Rb2KCu3As2 (R-3m)

This crystal was derived from Rb2KAg3Sb2 (R-3m) by replacing Ag by Cu, then replacing Sb by As.

How was it computed?
Structure relaxed by HSE06 in the program VASP. Relaxed separately: r2SCAN (VASP) and the machine-learned potential MACE-MPA-0.

Computing times, on virtual CPUs of a shared AMD EPYC server
Method | k-points | One run
HSE06 (VASP) | 2×2×2 | not given
r2SCAN (VASP) | 5×5×5 | not given
r2SCAN+D3(BJ) (GPAW) | 5×5×5 | 8.3 min on 4 CPUs
HSE12 (VASP) | 3×3×3 | not given
MACE-MPA-0 | n/a | under 1 s on 1 CPU
One run is the wall time to compute the 8-atom cell from scratch, at fixed geometry with those k-points, plus any analysis of its bands, orbitals and charges, which differs between methods. Semilocal runs correct the energies, forces and stresses of HSE06 (VASP) for a coarse k-mesh, and a single run's time leaves them out.

Optical values are for the mean permittivity over polarisations, from direct transitions, broadened by 0.1 eV or more, and lack excitons, local fields and phonons. They have a k-mesh of their own (8×8×8), which can leave them a few per cent off. For HSE06 they come from its own bands, often on a coarser mesh. The onset of absorption is not the band gap. In tests on known crystals, it was typically 23% too low in PBEsol and 8% too low in r2SCAN, but 9% too high with the hybrid HSE06. In tests on transparent crystals, the index at 589 nm was typically 11% too high in PBEsol and 6% too high in r2SCAN, and 3 or 4% off with the hybrid HSE06. The HSE06 k-mesh is coarse, which can put its gap about 0.1 eV off.

Where are the atoms?
The crystal is trigonal (R-3m). Its primitive cell in JSON:
{"lattice_angstrom": [[-3.0182, 0.0, 5.2277], [-6.0364, 0.0, 0.0], [3.0182, -6.9158, -1.7426]], "species": ["K", "Rb", "Rb", "Cu", "Cu", "Cu", "As", "As"], "fractional": [[0.0, 0.0, 0.0], [0.4094, 0.4094, 0.2281], [0.5906, 0.5906, 0.7719], [0.0, 0.0, 0.5], [0.5, 0.0, 0.5], [0.0, 0.5, 0.5], [0.2427, 0.2427, 0.728], [0.7573, 0.7573, 0.272]]}

What does the calculation predict?
Band gap (eV): HSE06 gives 2.10, r2SCAN gives 1.63
Formation energy (eV/atom): HSE06 gives −0.380, r2SCAN gives −0.359, MACE-MPA-0 gives −0.265
Volume per atom (Å³): HSE06 gives 27.28, r2SCAN gives 26.65, MACE-MPA-0 gives 27.54
Onset of strong absorption (10 per μm), in eV: HSE06 gives 2.71, r2SCAN gives 2.01
Reflectance at 589 nm (%): HSE06 gives 22.5, r2SCAN gives 34.7
Refractive index at 589 nm: HSE06 gives 2.80, r2SCAN gives 3.68

In HSE06 the gap is direct; the valence edge is mainly As p and Cu d.

What is known of its stability?
At 0 K, PBEsol in the program VASP finds no imaginary vibration at the zone centre, though MACE-MPA-0 finds a vibration that is very soft or unstable.